Relaxed structures: RuCo5Al6

One point defect at a time was put into RuCo5Al6: Al-on-Co antisite (site 2 of 3); O interstitial. The perfect cell has 24 atoms. Its lattice was held, and the atoms relaxed.

RuCo5Al6 (P4/mmm), relaxed in PBE (VASP):
{"group": "P4/mmm", "cell": {"a": 4.076, "c": 8.638}, "sites": [["Al", "2e", 0, 0.5, 0.5], ["Al", "4i", 0, 0.5, 0.17], ["Co", "1c", 0.5, 0.5, 0], ["Co", "2g", 0, 0, 0.3376], ["Co", "2h", 0.5, 0.5, 0.3366], ["Ru", "1a", 0, 0, 0]]}

A neutral Al-on-Co antisite (site 2 of 3) in RuCo5Al6 (P4/mmm), 24-atom cell, spin-polarized, relaxed in PBE (VASP):
{"group": "I4/mmm", "cell": {"a": 5.765, "c": 17.275}, "sites": [["Al", "2a", 0, 0, 0], ["Al", "8f", 0.25, 0.25, 0.25], ["Al", "16m", 0.2396, 0.2396, 0.4105], ["Co", "2b", 0, 0, 0.5], ["Co", "4e", 0, 0, 0.1651], ["Co", "4e", 0, 0, 0.3279], ["Co", "8g", 0, 0.5, 0.1692], ["Ru", "4c", 0, 0.5, 0]]}

A neutral O interstitial in RuCo5Al6 (P4/mmm), 24-atom cell, relaxed in PBE (VASP):
25
Lattice="-4.0762 4.0762 0 -4.0762 -4.0762 0 4.0762 0 8.6376" pbc="T T T"
Al -4.043 -1.974 1.437
O -1.985 -1.958 1.424
Al -6.077 0.06 1.437
Al -2.001 0.07 1.436
Al -4.033 2.102 1.436
Co -4.04 0.063 2.902
Co 0.039 0.066 2.902
Co -2.002 2.101 2.858
Co -2.004 -1.978 3.254
Al -4.094 -1.974 4.315
Al -6.077 0.009 4.315
Al -2.001 0.117 4.314
Al -3.987 2.102 4.314
Co -2.002 -1.975 5.718
Co -4.04 0.064 5.687
Co 0.037 0.064 5.687
Co -2.002 2.101 5.69
Al -0.02 -1.974 7.092
Al -2.001 0.007 7.092
Al 2.075 0.12 7.094
Al 0.093 2.102 7.094
Co -2.003 2.1 8.21
Co -2.001 -1.975 8.61
Ru -4.037 0.066 8.573
Ru 0.036 0.063 8.573
